Relaxed structures: Hf2VPd9

One point defect at a time was put into Hf2VPd9: V-on-Pd antisite (site 1 of 4); Pd-on-Hf antisite. The perfect cell has 24 atoms. Its lattice was held, and the atoms relaxed.

Hf2VPd9 (P4/mmm), spin-polarized, relaxed in PBEsol:
{"group": "P4/mmm", "cell": {"a": 3.924, "c": 11.737}, "sites": [["Hf", "2g", 0, 0, 0.329], ["Pd", "1c", 0.5, 0.5, 0], ["Pd", "2e", 0, 0.5, 0.5], ["Pd", "2h", 0.5, 0.5, 0.3312], ["Pd", "4i", 0, 0.5, 0.1617], ["V", "1a", 0, 0, 0]]}

Hf2VPd9 (P4/mmm), spin-polarized, relaxed in r2SCAN (doubtful):
{"group": "P4/mmm", "cell": {"a": 3.955, "c": 11.832}, "sites": [["Hf", "2g", 0, 0, 0.3289], ["Pd", "1c", 0.5, 0.5, 0], ["Pd", "2e", 0, 0.5, 0.5], ["Pd", "2h", 0.5, 0.5, 0.3322], ["Pd", "4i", 0, 0.5, 0.1635], ["V", "1a", 0, 0, 0]]}

A neutral V-on-Pd antisite (site 1 of 4) in Hf2VPd9 (P4/mmm), 24-atom cell, spin-polarized, relaxed in PBEsol:
{"group": "I4/mmm", "cell": {"a": 5.55, "c": 23.473}, "sites": [["Hf", "8g", 0, 0.5, 0.1642], ["Pd", "2a", 0, 0, 0], ["Pd", "4e", 0, 0, 0.1657], ["Pd", "4e", 0, 0, 0.3348], ["Pd", "8f", 0.25, 0.25, 0.25], ["Pd", "16m", 0.2499, 0.2499, 0.4208], ["V", "2b", 0, 0, 0.5], ["V", "4c", 0, 0.5, 0]]}

A neutral V-on-Pd antisite (site 1 of 4) in Hf2VPd9 (P4/mmm), 24-atom cell, spin-polarized, relaxed in r2SCAN (doubtful):
{"group": "I4/mmm", "cell": {"a": 5.594, "c": 23.663}, "sites": [["Hf", "8g", 0, 0.5, 0.1645], ["Pd", "2a", 0, 0, 0], ["Pd", "4e", 0, 0, 0.1664], ["Pd", "4e", 0, 0, 0.3343], ["Pd", "8f", 0.25, 0.25, 0.25], ["Pd", "16m", 0.2494, 0.2494, 0.4189], ["V", "2b", 0, 0, 0.5], ["V", "4c", 0, 0.5, 0]]}

A neutral Pd-on-Hf antisite in Hf2VPd9 (P4/mmm), 24-atom cell, spin-polarized, relaxed in PBEsol:
{"group": "I4mm", "cell": {"a": 5.55, "c": 23.473}, "sites": [["Hf", "2a", 0, 0, 0.1682], ["Hf", "2a", 0, 0, 0.3338], ["Hf", "2a", 0, 0, 0.6656], ["Pd", "2a", 0, 0, 0.8367], ["Pd", "4b", 0, 0.5, 0.0003], ["Pd", "4b", 0, 0.5, 0.1645], ["Pd", "4b", 0, 0.5, 0.3352], ["Pd", "8c", 0.2485, 0.2485, 0.4211], ["Pd", "8c", 0.2493, 0.2493, 0.7498], ["Pd", "8c", 0.2497, 0.2497, 0.0796], ["V", "2a", 0, 0, 0.4945], ["V", "2a", 0, 0, 0.9993]]}

A neutral Pd-on-Hf antisite in Hf2VPd9 (P4/mmm), 24-atom cell, spin-polarized, relaxed in r2SCAN (doubtful):
{"group": "I4mm", "cell": {"a": 5.594, "c": 23.663}, "sites": [["Hf", "2a", 0, 0, 0.1681], ["Hf", "2a", 0, 0, 0.3344], ["Hf", "2a", 0, 0, 0.6651], ["Pd", "2a", 0, 0, 0.8359], ["Pd", "4b", 0, 0.5, 0.0005], ["Pd", "4b", 0, 0.5, 0.165], ["Pd", "4b", 0, 0.5, 0.3346], ["Pd", "8c", 0.2483, 0.2483, 0.4198], ["Pd", "8c", 0.2497, 0.2497, 0.7495], ["Pd", "8c", 0.2498, 0.2498, 0.081], ["V", "2a", 0, 0, 0.4951], ["V", "2a", 0, 0, 0.9999]]}
